Computed properties of Y2TiMoCSi2 (Cm)

Y2TiMoCSi2 was modelled from Y2CrMoCSi2 (Cm) by replacing Cr by Ti.

How was it computed?
Structure relaxed by r2SCAN in our DFT code. Relaxed separately: the hybrid HSE06 (our DFT code), PBEsol (our DFT code) and the hybrid HSE12+SOC (our DFT code).

Computing times, on virtual CPUs of a shared AMD EPYC server
Method | k-points | One run
r2SCAN (our DFT code) | 11×11×7 | 2.7 min on 1 CPU
r2SCAN (VASP) | 11×11×7 | not given
PBEsol (our DFT code) | 11×11×7 | 1.7 min on 1 CPU
MN15-L (VASP) | 11×11×7 | not given
r2SCAN+rVV10 (our DFT code) | 11×11×7 | 1.7 min on 1 CPU
HSE06 (our DFT code) | 9×9×6 | 73 s on 6 CPUs
HSE12+SOC (our DFT code) | 9×9×6 | 23 min on 16 CPUs
One run is the wall time to compute the 7-atom cell from scratch, at fixed geometry with those k-points, plus any analysis of its bands, orbitals and charges, which differs between methods.

The formation energy's elemental references include diamond-cubic C. HSE06 tends to make a metal's bands too wide and its moments too large, so a GGA is often nearer to measurement. HSE12+SOC tends to make a metal's bands too wide and its moments too large, so a GGA is often nearer to measurement. HSE12 is a refit of the screened hybrid HSE06, with more exact exchange. The density of states is a broadened average over interpolated bands, and can be 20% or more from the value at the Fermi level itself.

Where are the atoms?
The crystal is monoclinic (Cm). Its primitive cell in extended XYZ format, in Å:
7
Lattice="5.565 -1.9314 0.0503 5.565 1.9314 0.0503 -4.1536 0 5.7882" pbc="T T T"
C 5.13 0 1.77
Si 2.319 0 3.7
Si 3.9 0 5.608
Ti 7.11 0 2.254
Y 0.014 0 0.032
Y -0.883 0 3.41
Mo 3.2 0 1.222

What does the calculation predict?
Formation energy (eV/atom): r2SCAN gives −0.727, HSE06 gives −0.719, PBEsol gives −0.676
Volume per atom (Å³): r2SCAN gives 17.89, HSE06 gives 17.71, PBEsol gives 17.37, HSE12+SOC gives 17.67
Density of states at E_F (states/eV per atom): r2SCAN gives 0.56, HSE06 gives 0.34, PBEsol gives 0.63, HSE12+SOC gives 0.27

It has no band gap in r2SCAN, and the states at the Fermi level are mainly Mo d, Y d and Ti d. It has none in HSE06 or HSE12+SOC either.

What is known of its stability?
At 0 K, the machine-learned potential PET-OMat-S finds no imaginary vibration in a supercell of 56 atoms.